Relaxed structures: Pd2AuAgSn4

One point defect at a time was put into Pd2AuAgSn4: Au vacancy; C interstitial. The perfect cell has 32 atoms. Its lattice was held, and the atoms relaxed.

A neutral Au vacancy in Pd2AuAgSn4 (P-3m1), 32-atom cell, relaxed in r2SCAN:
{"group": "P-3m1", "cell": {"a": 8.382, "c": 11.255}, "sites": [["Ag", "1a", 0, 0, 0], ["Ag", "3e", 0, 0.5, 0], ["Au", "3f", 0, 0.5, 0.5], ["Pd", "2c", 0, 0, 0.2581], ["Pd", "6i", 0.0018, 0.5009, 0.2501], ["Sn", "2d", "1/3", "2/3", 0.1415], ["Sn", "2d", "1/3", "2/3", 0.6352], ["Sn", "6i", 0.1629, 0.3259, 0.3724], ["Sn", "6i", 0.1653, 0.3305, 0.8613]]}

A neutral Au vacancy in Pd2AuAgSn4 (P-3m1), 32-atom cell, relaxed in PBEsol:
{"group": "P-3m1", "cell": {"a": 8.333, "c": 11.145}, "sites": [["Ag", "1a", 0, 0, 0], ["Ag", "3e", 0, 0.5, 0], ["Au", "3f", 0, 0.5, 0.5], ["Pd", "2c", 0, 0, 0.2564], ["Pd", "6i", 0.0027, 0.5014, 0.2505], ["Sn", "2d", "1/3", "2/3", 0.1391], ["Sn", "2d", "1/3", "2/3", 0.6354], ["Sn", "6i", 0.1616, 0.3233, 0.3736], ["Sn", "6i", 0.1656, 0.3313, 0.863]]}

A neutral C interstitial in Pd2AuAgSn4 (P-3m1), 32-atom cell, relaxed in r2SCAN:
33
Lattice="8.3818 0 0 -4.1909 7.2589 0 0 0 11.2552" pbc="T T T"
Ag 6.259 3.613 0.069
Ag 3.404 6.805 0.179
Sn 1.978 1.142 1.247
Sn -0.001 4.839 1.592
Sn 6.183 1.272 1.777
Sn 4.193 4.719 1.777
Pd 0.036 0.021 2.819
Pd 3.978 0.026 2.777
Pd 2.012 3.432 2.777
Pd -2.045 3.658 2.906
Sn 2.06 6.029 4.042
Sn -0.028 2.363 4.237
Sn 4.183 2.415 4.169
Sn -2.158 6.053 4.237
Au 2.113 3.673 5.589
Au 0.046 7.252 5.589
Au 6.245 3.606 5.687
Au 4.118 7.217 5.703
Sn 2.066 1.193 7.052
Sn -0.006 4.836 7.052
Sn 6.301 1.224 7.18
Sn 4.211 4.845 7.18
Pd 4.115 0.047 8.385
Pd 2.098 3.54 8.385
Pd -2.066 3.647 8.51
Pd 0.069 0.04 8.606
Sn 1.983 5.984 9.349
Sn 4.193 2.421 9.73
Sn 0.088 2.519 9.841
Sn -1.966 6.075 9.841
C 0.935 0.54 10.553
Ag 2.196 3.875 11.25
Ag 0.263 7.223 11.25

A neutral C interstitial in Pd2AuAgSn4 (P-3m1), 32-atom cell, relaxed in PBEsol:
33
Lattice="8.3328 0 0 -4.1664 7.2164 0 0 0 11.145" pbc="T T T"
Ag 6.211 3.586 0.074
Ag 3.389 6.767 0.169
Sn 1.989 1.149 1.215
Sn 0 4.811 1.562
Sn 6.154 1.269 1.746
Sn 4.176 4.695 1.746
Pd 0.054 0.031 2.78
Pd 3.956 0.032 2.752
Pd 2.005 3.41 2.752
Pd -2.026 3.641 2.881
Sn 2.052 5.995 3.985
Sn 4.156 2.4 4.128
Sn -0.023 2.351 4.199
Sn -2.142 6.022 4.199
Au 2.102 3.661 5.537
Au 0.055 7.206 5.537
Au 6.202 3.581 5.629
Au 4.08 7.167 5.644
Sn 2.047 1.182 6.971
Sn -0.017 4.801 6.99
Sn 6.263 1.215 7.117
Sn 4.184 4.817 7.117
Pd 4.081 0.05 8.305
Pd 2.084 3.509 8.305
Pd -2.065 3.619 8.427
Pd 0.079 0.046 8.535
Sn 1.968 5.947 9.25
Sn 4.158 2.4 9.668
Sn 0.068 2.525 9.763
Sn -1.945 6.013 9.763
C 0.915 0.528 10.441
Ag 2.18 3.868 11.138
Ag 0.273 7.17 11.138
